Relaxed structures from a DFT study of SiC (F-43m)

They can include metastable forms, forms that only their symmetry keeps from distorting, and reference structures, such as a clean host or a free molecule. Many lattices were held, and may come from another functional.

The perfect crystal (SiC), relaxed in PBEsol with the lattice free:
{"group": "F-43m", "cell": {"a": 4.358}, "sites": [["C", "4d", 0.25, 0.25, 0.75], ["Si", "4a", 0, 0, 0]]}
